Relaxed structures: SiO2

In SiO2, every Si atom was replaced by C, Ge or Sn. Each began in the structure of SiO2, and the atoms and the lattice relaxed within its symmetry.

SiO2 (P21/c), relaxed in PBEsol (our DFT code):
{"group": "P2_1/c", "cell": {"a": 13.966, "b": 5.034, "c": 17.445, "beta": 105.72}, "sites": [["O", "4e", 0.0136, 0.2018, 0.2337], ["O", "4e", 0.0733, 0.6738, 0.6517], ["O", "4e", 0.1164, 0.0858, 0.8711], ["O", "4e", 0.2104, 0.6015, 0.0963], ["O", "4e", 0.2323, 0.1028, 0.1458], ["O", "4e", 0.2476, 0.2331, 0.0026], ["O", "4e", 0.2484, 0.0489, 0.3644], ["O", "4e", 0.2503, 0.7107, 0.2493], ["O", "4e", 0.306, 0.5494, 0.398], ["O", "4e", 0.3879, 0.1303, 0.6297], ["O", "4e", 0.4208, 0.6209, 0.8473], ["O", "4e", 0.4947, 0.7233, 0.2282], ["Si", "4e", 0.0108, 0.0921, 0.8044], ["Si", "4e", 0.1915, 0.6875, 0.6607], ["Si", "4e", 0.2299, 0.1821, 0.9088], ["Si", "4e", 0.2697, 0.174, 0.5937], ["Si", "4e", 0.3066, 0.7002, 0.8398], ["Si", "4e", 0.4916, 0.0796, 0.696]]}

SiO2 (P21/c), relaxed in r2SCAN (our DFT code):
{"group": "P2_1/c", "cell": {"a": 13.898, "b": 4.995, "c": 17.346, "beta": 105.81}, "sites": [["O", "4e", 0.0137, 0.2138, 0.2331], ["O", "4e", 0.0732, 0.6672, 0.6522], ["O", "4e", 0.117, 0.0771, 0.8712], ["O", "4e", 0.2099, 0.605, 0.096], ["O", "4e", 0.2336, 0.1063, 0.1469], ["O", "4e", 0.247, 0.0515, 0.364], ["O", "4e", 0.2476, 0.2323, 0.0029], ["O", "4e", 0.25, 0.7107, 0.2495], ["O", "4e", 0.307, 0.5521, 0.3985], ["O", "4e", 0.388, 0.123, 0.6298], ["O", "4e", 0.4199, 0.6123, 0.8465], ["O", "4e", 0.4943, 0.7366, 0.2274], ["Si", "4e", 0.011, 0.0817, 0.8045], ["Si", "4e", 0.1913, 0.6844, 0.6608], ["Si", "4e", 0.23, 0.1783, 0.9092], ["Si", "4e", 0.2699, 0.1706, 0.5938], ["Si", "4e", 0.3064, 0.6971, 0.8399], ["Si", "4e", 0.4918, 0.0684, 0.696]]}

CO2 (P21/c), relaxed in PBEsol (our DFT code):
{"group": "P2_1/c", "cell": {"a": 11.073, "b": 4.048, "c": 14.027, "beta": 103.14}, "sites": [["C", "4e", 0.0095, 0.2095, 0.8066], ["C", "4e", 0.202, 0.7258, 0.6727], ["C", "4e", 0.2225, 0.2147, 0.922], ["C", "4e", 0.2773, 0.2294, 0.6051], ["C", "4e", 0.3026, 0.7427, 0.8528], ["C", "4e", 0.4966, 0.2338, 0.6945], ["O", "4e", 0.0507, 0.0249, 0.2612], ["O", "4e", 0.0762, 0.7079, 0.1358], ["O", "4e", 0.1102, 0.0756, 0.8699], ["O", "4e", 0.2053, 0.1647, 0.0175], ["O", "4e", 0.2291, 0.6526, 0.2662], ["O", "4e", 0.2311, 0.1124, 0.177], ["O", "4e", 0.2411, 0.5439, 0.9108], ["O", "4e", 0.2691, 0.6164, 0.1145], ["O", "4e", 0.3254, 0.033, 0.9075], ["O", "4e", 0.402, 0.1943, 0.1116], ["O", "4e", 0.4107, 0.588, 0.8446], ["O", "4e", 0.4536, 0.0255, 0.7577]]}

CO2 (P21/c), relaxed in r2SCAN (our DFT code):
{"group": "P2_1/c", "cell": {"a": 11.056, "b": 4.044, "c": 13.988, "beta": 103.03}, "sites": [["C", "4e", 0.0093, 0.2094, 0.8067], ["C", "4e", 0.2026, 0.7259, 0.673], ["C", "4e", 0.2221, 0.215, 0.9224], ["C", "4e", 0.2777, 0.2294, 0.6054], ["C", "4e", 0.3023, 0.7432, 0.853], ["C", "4e", 0.4967, 0.2356, 0.6943], ["O", "4e", 0.0504, 0.0249, 0.2614], ["O", "4e", 0.0769, 0.7086, 0.1357], ["O", "4e", 0.1096, 0.076, 0.8703], ["O", "4e", 0.2049, 0.1656, 0.018], ["O", "4e", 0.2291, 0.6522, 0.2664], ["O", "4e", 0.2321, 0.1119, 0.1777], ["O", "4e", 0.2407, 0.5439, 0.9111], ["O", "4e", 0.2701, 0.6163, 0.1149], ["O", "4e", 0.325, 0.0329, 0.9079], ["O", "4e", 0.4022, 0.1944, 0.1112], ["O", "4e", 0.4104, 0.5892, 0.8446], ["O", "4e", 0.4542, 0.0294, 0.7586]]}

GeO2 (P21/c), relaxed in PBEsol (our DFT code):
{"group": "P2_1/c", "cell": {"a": 14.058, "b": 5.126, "c": 18.061, "beta": 103.51}, "sites": [["Ge", "4e", 0.013, 0.1863, 0.8065], ["Ge", "4e", 0.1953, 0.714, 0.6702], ["Ge", "4e", 0.2262, 0.1975, 0.9208], ["Ge", "4e", 0.276, 0.2164, 0.6036], ["Ge", "4e", 0.3002, 0.7272, 0.8501], ["Ge", "4e", 0.4972, 0.2034, 0.695], ["O", "4e", 0.049, 0.053, 0.2563], ["O", "4e", 0.0695, 0.723, 0.1382], ["O", "4e", 0.1175, 0.0586, 0.8674], ["O", "4e", 0.2149, 0.1661, 0.0147], ["O", "4e", 0.226, 0.1188, 0.1711], ["O", "4e", 0.2271, 0.6667, 0.2634], ["O", "4e", 0.238, 0.528, 0.9017], ["O", "4e", 0.2586, 0.6209, 0.1113], ["O", "4e", 0.3253, 0.0143, 0.9047], ["O", "4e", 0.4015, 0.214, 0.1175], ["O", "4e", 0.4075, 0.5692, 0.8403], ["O", "4e", 0.4526, 0.5205, 0.2523]]}

GeO2 (P21/c), relaxed in r2SCAN (our DFT code):
{"group": "P2_1/c", "cell": {"a": 14.056, "b": 5.124, "c": 18.053, "beta": 103.44}, "sites": [["Ge", "4e", 0.013, 0.1847, 0.8065], ["Ge", "4e", 0.1955, 0.7142, 0.6704], ["Ge", "4e", 0.226, 0.1982, 0.9208], ["Ge", "4e", 0.2762, 0.2165, 0.6037], ["Ge", "4e", 0.3001, 0.7277, 0.8502], ["Ge", "4e", 0.4972, 0.2054, 0.695], ["O", "4e", 0.0467, 0.0561, 0.2557], ["O", "4e", 0.0702, 0.726, 0.1393], ["O", "4e", 0.1173, 0.0638, 0.8678], ["O", "4e", 0.2166, 0.17, 0.0147], ["O", "4e", 0.2263, 0.1162, 0.1701], ["O", "4e", 0.2276, 0.671, 0.2634], ["O", "4e", 0.2385, 0.5253, 0.9006], ["O", "4e", 0.2581, 0.618, 0.1122], ["O", "4e", 0.3236, 0.0135, 0.9043], ["O", "4e", 0.4011, 0.2162, 0.1185], ["O", "4e", 0.4075, 0.5752, 0.8401], ["O", "4e", 0.4547, 0.5181, 0.2528]]}

GeO2 (P21/c), relaxed in rev-vdW-DF2 (CP2K):
{"group": "P2_1/c", "cell": {"a": 14.088, "b": 5.106, "c": 18.078, "beta": 103.72}, "sites": [["Ge", "4e", 0.0133, 0.1863, 0.8067], ["Ge", "4e", 0.1963, 0.7138, 0.6711], ["Ge", "4e", 0.2256, 0.1889, 0.9226], ["Ge", "4e", 0.276, 0.2157, 0.6043], ["Ge", "4e", 0.3009, 0.7203, 0.8516], ["Ge", "4e", 0.4973, 0.1864, 0.6941], ["O", "4e", 0.0534, 0.0505, 0.2575], ["O", "4e", 0.0699, 0.7142, 0.1381], ["O", "4e", 0.117, 0.0437, 0.8673], ["O", "4e", 0.2107, 0.1568, 0.0166], ["O", "4e", 0.2271, 0.1248, 0.1747], ["O", "4e", 0.2299, 0.6575, 0.2643], ["O", "4e", 0.235, 0.5253, 0.9033], ["O", "4e", 0.2611, 0.628, 0.1105], ["O", "4e", 0.328, 0.0089, 0.9082], ["O", "4e", 0.4024, 0.2093, 0.117], ["O", "4e", 0.4069, 0.5491, 0.8416], ["O", "4e", 0.448, 0.5472, 0.2474]]}

GeO2 (P21/c), relaxed in LDA (SIESTA):
{"group": "P2_1/c", "cell": {"a": 13.676, "b": 4.94, "c": 17.685, "beta": 103.01}, "sites": [["Ge", "4e", 0.0141, 0.167, 0.8077], ["Ge", "4e", 0.1971, 0.7039, 0.6708], ["Ge", "4e", 0.2239, 0.1751, 0.9248], ["Ge", "4e", 0.2802, 0.2086, 0.6055], ["Ge", "4e", 0.2961, 0.7093, 0.85], ["Ge", "4e", 0.4998, 0.6835, 0.8053], ["O", "4e", 0.0582, 0.0695, 0.2569], ["O", "4e", 0.0689, 0.7243, 0.1348], ["O", "4e", 0.1157, 0.0116, 0.8707], ["O", "4e", 0.2091, 0.1457, 0.0205], ["O", "4e", 0.2243, 0.6515, 0.2639], ["O", "4e", 0.226, 0.5207, 0.9035], ["O", "4e", 0.2321, 0.1412, 0.1803], ["O", "4e", 0.2663, 0.6453, 0.1088], ["O", "4e", 0.3299, 0.0009, 0.9085], ["O", "4e", 0.4016, 0.5233, 0.8377], ["O", "4e", 0.4079, 0.2081, 0.1143], ["O", "4e", 0.4417, 0.541, 0.2485]]}
